Relaxed structures: Ti3TaAl4

In Ti3TaAl4, one Al atom in 16 (site 1 of 2) was replaced by Zn or Ga. All runs used one cell of 32 atoms, in which the atoms and the lattice relaxed.

Ti3TaAl4 (C2/m), relaxed in r2SCAN+SOC (our DFT code):
{"group": "C2/m", "cell": {"a": 9.908, "b": 5.624, "c": 4.955, "beta": 110.83}, "sites": [["Al", "4f", 0.25, 0.25, 0.5], ["Al", "4g", 0, 0.2487, 0], ["Ta", "2d", 0, 0.5, 0.5], ["Ti", "2c", 0, 0, 0.5], ["Ti", "4i", 0.2493, 0.5, 0.0027]]}

Ti3TaAl4 (C2/m), relaxed in TM (VASP):
{"group": "C2/m", "cell": {"a": 9.864, "b": 5.611, "c": 4.933, "beta": 110.64}, "sites": [["Al", "4f", 0.25, 0.25, 0.5], ["Al", "4g", 0, 0.2486, 0], ["Ta", "2d", 0, 0.5, 0.5], ["Ti", "2c", 0, 0, 0.5], ["Ti", "4i", 0.2495, 0.5, 0.003]]}

Ti3TaAl4 (C2/m), relaxed in HSE06 (our DFT code):
{"group": "C2/m", "cell": {"a": 9.91, "b": 5.623, "c": 4.957, "beta": 110.95}, "sites": [["Al", "4f", 0.25, 0.25, 0.5], ["Al", "4g", 0, 0.2486, 0], ["Ta", "2d", 0, 0.5, 0.5], ["Ti", "2c", 0, 0, 0.5], ["Ti", "4i", 0.2496, 0.5, 0.0044]]}

Zn substituting for Al (site 1 of 2) in Ti3TaAl4 (C2/m), 1 in 16, relaxed in r2SCAN (our DFT code):
32
Lattice="1.7569 5.6205 -4.6305 -1.7569 5.6205 4.6305 9.8964 0 -0.0178" pbc="T T T"
Ti 9.166 5.617 -4.633
Ti 5.819 2.815 -2.321
Al 3.354 4.218 -2.322
Al 8.289 4.214 -2.341
Ta 5.821 5.625 -2.317
Ti 10.775 5.619 -2.337
Al 3.353 7.027 -2.322
Al 8.3 7.022 -2.33
Ta 10.772 8.432 -2.329
Al 0 1.397 0
Al 4.948 1.396 -0.009
Ti 2.468 2.81 0.007
Ti 7.428 2.81 -0.025
Al 0 4.223 0
Al 4.948 4.209 -0.009
Ti 2.492 5.622 -0.022
Ti 7.404 5.622 0.004
Al 0 7.014 0
Al 4.948 7.055 -0.009
Ti 2.454 8.43 0.016
Ti 7.443 8.43 -0.034
Al 0 9.847 0
Zn 4.948 9.812 -0.009
Ti 4.077 2.815 2.303
Al 1.607 4.214 2.324
Al 6.542 4.218 2.304
Ti -0.879 5.619 2.319
Ta 4.075 5.625 2.3
Al 1.596 7.022 2.312
Al 6.543 7.027 2.304
Ta -0.876 8.432 2.311
Ti 0.73 5.617 4.616

Zn substituting for Al (site 1 of 2) in Ti3TaAl4 (C2/m), 1 in 16, relaxed in PBEsol (our DFT code):
32
Lattice="1.7517 5.5854 -4.606 -1.7517 5.5854 4.606 9.8495 0 -0.0243" pbc="T T T"
Ti 9.13 5.582 -4.619
Ti 5.791 2.796 -2.311
Al 3.34 4.191 -2.31
Al 8.25 4.187 -2.338
Ti 0.877 5.584 -2.307
Ta 5.794 5.59 -2.308
Al 3.339 6.985 -2.31
Al 8.263 6.977 -2.323
Ta 10.722 8.38 -2.322
Al 0 1.389 0
Al 4.925 1.382 -0.012
Ti 2.46 2.792 0.003
Ti 7.39 2.792 -0.027
Al 0 4.198 0
Al 4.925 4.182 -0.012
Ti 2.48 5.587 -0.02
Ti 7.37 5.587 -0.004
Al 0 6.967 0
Al 4.925 7.018 -0.012
Ti 2.442 8.377 0.013
Ti 7.407 8.377 -0.038
Al 0 9.786 0
Zn 4.925 9.752 -0.012
Ti 4.058 2.796 2.286
Al 1.6 4.187 2.314
Al 6.51 4.191 2.286
Ti -0.877 5.584 2.307
Ta 4.056 5.59 2.283
Al 1.587 6.977 2.299
Al 6.511 6.985 2.286
Ta -0.872 8.38 2.298
Ti 0.72 5.582 4.594

Zn substituting for Al (site 1 of 2) in Ti3TaAl4 (C2/m), 1 in 16, relaxed in r2SCAN+SOC (our DFT code):
32
Lattice="1.756 5.62 -4.63 -1.756 5.62 4.63 9.8946 0 -0.0164" pbc="T T T"
Ti 9.164 5.616 -4.633
Ti 5.818 2.814 -2.32
Al 3.354 4.217 -2.321
Al 8.288 4.214 -2.34
Ta 5.82 5.625 -2.316
Ti 10.773 5.619 -2.335
Al 3.352 7.027 -2.322
Al 8.298 7.022 -2.328
Ta 10.77 8.432 -2.327
Al 0 1.398 0
Al 4.947 1.395 -0.008
Ti 2.468 2.809 0.006
Ti 7.426 2.809 -0.022
Al 0 4.222 0
Al 4.947 4.209 -0.008
Ti 2.491 5.621 -0.02
Ti 7.403 5.621 0.004
Al 0 7.014 0
Al 4.947 7.053 -0.008
Ti 2.453 8.429 0.015
Ti 7.441 8.429 -0.031
Al 0 9.845 0
Zn 4.947 9.812 -0.008
Ti 4.077 2.814 2.304
Al 1.607 4.214 2.323
Al 6.541 4.217 2.305
Ti -0.878 5.619 2.319
Ta 4.075 5.625 2.3
Al 1.596 7.022 2.312
Al 6.542 7.027 2.305
Ta -0.875 8.432 2.311
Ti 0.731 5.616 4.617

Zn substituting for Al (site 1 of 2) in Ti3TaAl4 (C2/m), 1 in 16, relaxed in TM (VASP):
32
Lattice="1.7392 5.6083 -4.6114 -1.7392 5.6083 4.6114 9.85 0 0.0026" pbc="T T T"
Ti 9.112 5.604 -4.598
Ti 5.787 2.807 -2.3
Al 3.334 4.21 -2.307
Al 8.246 4.204 -2.316
Ta 5.791 5.612 -2.3
Ti 10.719 5.609 -2.306
Al 3.333 7.013 -2.308
Al 8.257 7.008 -2.304
Ta 10.716 8.416 -2.299
Al 0 1.395 0
Al 4.925 1.392 0.001
Ti 2.458 2.804 0.011
Ti 7.392 2.804 -0.008
Al 0 4.215 0
Al 4.925 4.201 0.001
Ti 2.479 5.61 -0.016
Ti 7.372 5.61 0.018
Al 0 6.999 0
Al 4.925 7.038 0.001
Ti 2.444 8.412 0.02
Ti 7.406 8.412 -0.018
Al 0 9.827 0
Zn 4.925 9.781 0.001
Ti 4.063 2.807 2.303
Al 1.604 4.204 2.319
Al 6.516 4.21 2.31
Ti -0.869 5.609 2.309
Ta 4.059 5.612 2.302
Al 1.593 7.008 2.307
Al 6.517 7.013 2.31
Ta -0.866 8.416 2.301
Ti 0.738 5.604 4.6

Zn substituting for Al (site 1 of 2) in Ti3TaAl4 (C2/m), 1 in 16, relaxed in HSE06 (our DFT code):
32
Lattice="1.7613 5.6201 -4.6321 -1.7613 5.6201 4.6321 9.9007 0 -0.0255" pbc="T T T"
Ti 9.182 5.617 -4.64
Ti 5.818 2.814 -2.319
Al 3.357 4.217 -2.325
Al 8.295 4.215 -2.348
Ti 0.887 5.619 -2.324
Ta 5.818 5.626 -2.314
Al 3.356 7.032 -2.326
Al 8.305 7.016 -2.337
Ta 10.773 8.432 -2.334
Ti 7.456 8.428 -0.051
Al 0 1.401 0
Al 4.95 1.39 -0.013
Ti 2.474 2.81 0.008
Ti 7.427 2.81 -0.033
Al 0 4.223 0
Al 4.95 4.207 -0.013
Ti 2.5 5.621 -0.036
Ti 7.401 5.621 0.01
Al 0 7.009 0
Al 4.95 7.058 -0.013
Ti 2.445 8.428 0.025
Al 0 9.846 0
Zn 4.95 9.813 -0.013
Ti 4.083 2.814 2.294
Al 1.606 4.215 2.322
Al 6.543 4.217 2.299
Ta 4.083 5.626 2.289
Ti 9.014 5.619 2.299
Al 1.595 7.016 2.311
Al 6.545 7.032 2.3
Ta -0.872 8.432 2.308
Ti 0.718 5.617 4.614

Ga substituting for Al (site 1 of 2) in Ti3TaAl4 (C2/m), 1 in 16, relaxed in r2SCAN (our DFT code):
32
Lattice="1.7537 5.6215 -4.6308 -1.7537 5.6215 4.6308 9.8987 0 -0.0099" pbc="T T T"
Ti 9.155 5.617 -4.62
Ta 10.772 2.812 -2.326
Al 3.352 4.218 -2.318
Al 8.304 4.217 -2.313
Ta 5.832 5.624 -2.324
Ti 10.772 5.621 -2.326
Al 3.353 7.021 -2.321
Al 8.302 7.032 -2.321
Ti 5.823 8.434 -2.313
Al 0 1.393 0
Al 4.949 1.428 -0.005
Ti 2.463 2.809 0.014
Ti 7.436 2.809 -0.024
Al 0 4.225 0
Al 4.949 4.21 -0.005
Ti 2.486 5.625 -0.015
Ti 7.412 5.625 0.005
Al 0 7.023 0
Al 4.949 7.021 -0.005
Ti 2.47 8.435 0.009
Ti 7.429 8.435 -0.019
Al 0 9.846 0
Ga 4.949 9.814 -0.005
Ta -0.873 2.812 2.316
Al 1.595 4.217 2.303
Al 6.547 4.218 2.308
Ti -0.874 5.621 2.316
Ta 4.067 5.624 2.314
Al 1.597 7.032 2.311
Al 6.546 7.021 2.311
Ti 4.076 8.434 2.303
Ti 0.744 5.617 4.61

Ga substituting for Al (site 1 of 2) in Ti3TaAl4 (C2/m), 1 in 16, relaxed in PBEsol (our DFT code):
32
Lattice="1.7454 5.5897 -4.6056 -1.7454 5.5897 4.6056 9.8475 0 -0.0115" pbc="T T T"
Ti 9.109 5.585 -4.599
Ta 10.716 2.796 -2.315
Al 3.335 4.194 -2.305
Al 8.26 4.193 -2.304
Ta 5.803 5.592 -2.313
Ti 10.716 5.589 -2.315
Al 3.336 6.981 -2.308
Al 8.259 6.993 -2.31
Ti 5.793 8.386 -2.301
Al 0 1.383 0
Al 4.924 1.419 -0.006
Ti 2.451 2.794 0.011
Ti 7.396 2.794 -0.023
Al 0 4.202 0
Al 4.924 4.185 -0.006
Ti 2.471 5.593 -0.011
Ti 7.376 5.593 0
Al 0 6.982 0
Al 4.924 6.985 -0.006
Ti 2.46 8.388 0.005
Ti 7.387 8.388 -0.017
Al 0 9.792 0
Ga 4.924 9.758 -0.006
Ta -0.868 2.796 2.303
Al 1.587 4.193 2.293
Al 6.513 4.194 2.294
Ti -0.869 5.589 2.303
Ta 4.045 5.592 2.302
Al 1.589 6.993 2.298
Al 6.512 6.981 2.297
Ti 4.055 8.386 2.289
Ti 0.739 5.585 4.587

Ga substituting for Al (site 1 of 2) in Ti3TaAl4 (C2/m), 1 in 16, relaxed in r2SCAN+SOC (our DFT code):
32
Lattice="1.7527 5.6213 -4.6302 -1.7527 5.6213 4.6302 9.8967 0 -0.0085" pbc="T T T"
Ti 9.153 5.616 -4.62
Ta 10.769 2.812 -2.324
Al 3.351 4.217 -2.317
Al 8.302 4.217 -2.312
Ta 5.83 5.624 -2.323
Ti 10.77 5.621 -2.324
Al 3.351 7.021 -2.32
Al 8.3 7.032 -2.32
Ti 5.821 8.434 -2.312
Al 0 1.394 0
Al 4.948 1.427 -0.004
Ti 2.463 2.809 0.013
Ti 7.434 2.809 -0.021
Al 0 4.224 0
Al 4.948 4.211 -0.004
Ti 2.485 5.625 -0.013
Ti 7.411 5.625 0.004
Al 0 7.023 0
Al 4.948 7.02 -0.004
Ti 2.47 8.435 0.008
Ti 7.427 8.435 -0.016
Al 0 9.845 0
Ga 4.948 9.814 -0.004
Ta -0.873 2.812 2.316
Al 1.595 4.217 2.303
Al 6.546 4.217 2.309
Ti -0.873 5.621 2.316
Ta 4.067 5.624 2.315
Al 1.597 7.032 2.311
Al 6.545 7.021 2.312
Ti 4.075 8.434 2.304
Ti 0.744 5.616 4.612

Ga substituting for Al (site 1 of 2) in Ti3TaAl4 (C2/m), 1 in 16, relaxed in HSE06 (our DFT code):
32
Lattice="1.7588 5.6206 -4.6305 -1.7588 5.6206 4.6305 9.9008 0 -0.02" pbc="T T T"
Ti 9.166 5.617 -4.623
Al 3.355 4.217 -2.32
Al 8.308 4.216 -2.321
Ta 5.833 5.623 -2.326
Ti 10.779 5.62 -2.338
Al 3.355 7.022 -2.323
Al 8.306 7.029 -2.329
Ta 0.881 8.432 -2.313
Ti 5.829 8.432 -2.321
Al 0 1.395 0
Al 4.95 1.425 -0.01
Ti 2.465 2.809 0.016
Ti 7.435 2.809 -0.036
Al 0 4.224 0
Al 4.95 4.209 -0.01
Ti 2.489 5.624 -0.024
Ti 7.412 5.624 0.004
Al 0 7.019 0
Al 4.95 7.022 -0.01
Ti 2.467 8.432 0.014
Ti 7.434 8.432 -0.034
Al 0 9.844 0
Ga 4.95 9.814 -0.01
Al 1.593 4.216 2.301
Al 6.546 4.217 2.3
Ti -0.879 5.62 2.318
Ta 4.068 5.623 2.307
Al 1.595 7.029 2.309
Al 6.546 7.022 2.304
Ti 4.072 8.432 2.301
Ta 9.019 8.432 2.293
Ti 0.735 5.617 4.603
